Al2Ge2Se3S (Fmm2)

Al2Ge2Se3S was modelled from AlSnS2 (I4/mcm) by replacing 75% of the S by Se in an ordered pattern, then replacing Sn by Ge.

Structure relaxed by r2SCAN in our DFT code. Relaxed separately: PBEsol (our DFT code), the machine-learned potential PET-MAD-S 1.6 and OFR2 (VASP).

Computing times, on virtual CPUs of a shared AMD EPYC server
Method | k-points | One run
r2SCAN (our DFT code) | 7×7×7 | 92 s on 1 CPU
PBEsol (our DFT code) | 7×7×7 | 67 s on 1 CPU
OFR2 (VASP) | 7×7×7 | not given
HISS (our DFT code) | 6×6×6 | 1.7 min on 6 CPUs
HSE06 (our DFT code) | 6×6×6 | 1.8 min on 6 CPUs
PET-MAD-S 1.6 | n/a | under 1 s on 1 CPU
One run is the wall time to compute the 8-atom cell from scratch, at fixed geometry with those k-points, plus any analysis of its bands, orbitals and charges, which differs between methods.

A machine-learned potential finds that this structure, once disturbed, distorts and gains at least 7 meV per atom. The formation energy's elemental references include the S8 molecule. OFR2 is an orbital-free form of r2SCAN, made for metals, which takes the density's Laplacian in place of the kinetic energy density. The density of states is a broadened average over interpolated bands, and can be 20% or more from the value at the Fermi level itself.

Property | r2SCAN | PBEsol | PET-MAD-S 1.6 | OFR2
Formation energy (eV/atom) | −0.566 | −0.509 | −0.588 | −0.528
Volume per atom (Å³) | 22.99 | 21.86 | 23.06 | 22.08
Density of states within 0.4 eV of E_F (states/eV per atom) | 0.19 | 0.22 | n/a | 0.22

It has no band gap in r2SCAN, and the states at the Fermi level are mainly Ge p. It has none in HISS or HSE06 either.

At 0 K, r2SCAN finds it unstable, with imaginary vibration at the zone centre (down to 76i cm⁻¹), though PBEsol finds no imaginary vibration at the zone centre.

data_Al2Ge2Se3S
_symmetry_space_group_name_H-M 'Fmm2'
_symmetry_Int_Tables_number 42
_cell_length_a 6.149
_cell_length_b 10.839
_cell_length_c 11.037
_cell_angle_alpha 90
_cell_angle_beta 90
_cell_angle_gamma 90
loop_
_atom_site_label
_atom_site_fract_x
_atom_site_fract_y
_atom_site_fract_z
Al1 0.245 0 0.495
S1 0 0 0.3427
Se1 0 0 0.6663
Se2 0 0.332 0.4927
Ge1 0 0.2513 0.2578